BaAlCu2 (R3m)

BaAlCu2 was built from BaMgCu2 (R3m) by replacing Mg by Al.

We optimised the atoms and lattice with plane-wave r2SCAN in our DFT code, keeping the symmetry. For comparison we relaxed it with the hybrid HSE06 (our DFT code).

Computing times, on virtual CPUs of a shared AMD EPYC server
Method | k-points | One run
r2SCAN (our DFT code) | 9×9×9 | 49 s on 1 CPU
r2SCAN+D3(BJ) (GPAW) | 9×9×9 | not given
HSE06 (our DFT code) | 7×7×7 | 53 s on 4 CPUs
One run is the wall time to compute the 4-atom cell from scratch, at fixed geometry with those k-points, plus any analysis of its bands, orbitals and charges, which differs between methods.

The plasma energy is the unscreened one, from the bands' slopes on the Fermi surface, which was sampled on a fine grid of its own, and not on the k-mesh. It is not the plasmon's energy, which is shifted by transitions between bands. Among metals that have been measured, Drude fits to optical data mostly come within 10% of such values for simple and noble metals. They are up to about 40% lower for transition metals and their compounds, and lower still for strongly correlated ones. The mean over directions is a root mean square, and can be far from the value in any one direction: here the values in the basal plane and along c differ by a factor of up to 2.5. The product ρλ of resistivity and mean free path follows from the Fermi surface alone, which was sampled on a fine grid of its own, and not on the k-mesh. It assumes one mean free path λ for all electrons, and gives neither ρ nor λ by itself. The smaller it is, the less resistivity a thin film's or wire's surfaces add. As a guide to real films it is rough: among metals that have been measured, fits to resistivity against thickness match it for some, and are larger for most, at times tenfold. The mean over directions is a harmonic one, and can be far from the value in any one direction: here the values in the basal plane and along c differ by a factor of up to 3.8. HSE06 tends to make a metal's bands too wide and its moments too large, so a GGA is often nearer to measurement.

The crystal is trigonal (R3m). Its primitive cell in POSCAR format:
BaAlCu2
1.0
2.1338 3.6958 0
-2.1338 3.6958 0
0 -2.4639 5.8988
Al Cu Ba
1 2 1
Direct
0.8253 0.8253 0.4758
0.5151 0.5151 0.5452
0.1975 0.1975 0.5926
0.0119 0.0119 0.0357

Property | r2SCAN | HSE06
Formation energy (eV/atom) | −0.157 | −0.148
Volume per atom (Å³) | 23.26 | 24.01
Drude plasma energy (mean over directions), in eV | 4.93 | n/a
Resistivity times mean free path, ρλ (mean over directions), in 10⁻¹⁶ Ω m² | 13.8 | n/a

It has no band gap in r2SCAN. It has none in HSE06 either.

At 0 K, PBEsol in our DFT code finds an imaginary vibration in a supercell of 256 atoms, which may only come from too few k-points.